Relaxed structures: Se

One point defect at a time was put into pure Se: Se vacancy; Li interstitial; O interstitial. The perfect cell has 27 atoms. Its lattice was held, and the atoms relaxed.

A neutral Li interstitial in Se (P3121), 27-atom cell, relaxed in PBE+D3(BJ) (Quantum ESPRESSO):
28
Lattice="0 7.0298 5.1303 -6.088 3.5149 -5.1303 -6.088 -3.5149 5.1303" pbc="T T T"
Se -5.165 3.329 -3.438
Se -6.692 4.216 -1.677
Se -10.512 2.717 -0.067
Se -2.528 2.626 0.013
Se -6.547 2.505 0.058
Se -4.559 6.313 0.088
Se -8.99 3.559 1.606
Se -7.071 -0.021 1.706
Se -3.027 -0.011 1.666
Se -5.052 3.497 1.718
Se -1.018 3.535 1.701
Se -7.111 7.02 1.711
Se -2.981 7.059 1.766
Li -10.876 2.159 2.597
Se -4.558 0.937 3.38
Se -6.591 4.376 3.42
Se -2.549 4.401 3.436
Se -8.619 7.89 3.439
Se -8.573 0.87 3.452
Se -10.676 4.532 3.537
Se -4.568 7.911 3.482
Se -6.58 2.642 5.139
Se -2.524 2.641 5.119
Se -4.564 6.137 5.138
Se -0.632 6.118 5.086
Se -8.614 6.154 5.157
Se -5.074 3.503 6.856
Se -6.607 4.395 8.557

A neutral O interstitial in Se (P3121), 27-atom cell, relaxed in PBE+D3(BJ) (Quantum ESPRESSO):
28
Lattice="0 7.0298 5.1303 -6.088 3.5149 -5.1303 -6.088 -3.5149 5.1303" pbc="T T T"
O -5.45 4.557 -2.596
Se -6.9 4.552 -1.458
Se -2.51 2.62 -0.031
Se -6.608 2.653 -0.03
Se -4.522 6.123 -0.024
Se -6.52 9.632 -0.031
Se -10.817 -0.216 1.397
Se -6.963 -0.092 1.658
Se -3.042 -0.026 1.721
Se -9.136 3.483 1.677
Se -5.047 3.451 1.667
Se -1.1 3.542 1.728
Se -7.156 6.971 1.657
Se -2.992 6.96 1.671
Se -8.504 0.788 3.342
Se -4.536 7.866 3.348
Se -4.598 0.858 3.398
Se -10.625 4.343 3.392
Se -6.558 4.318 3.368
Se -2.632 4.437 3.411
Se -8.595 7.801 3.413
Se -4.558 -0.886 5.094
Se -6.587 2.589 5.1
Se -2.721 2.678 5.148
Se -8.442 5.981 5.052
Se -4.534 6.144 5.1
Se -5.103 3.478 6.831
Se -6.61 4.353 8.533
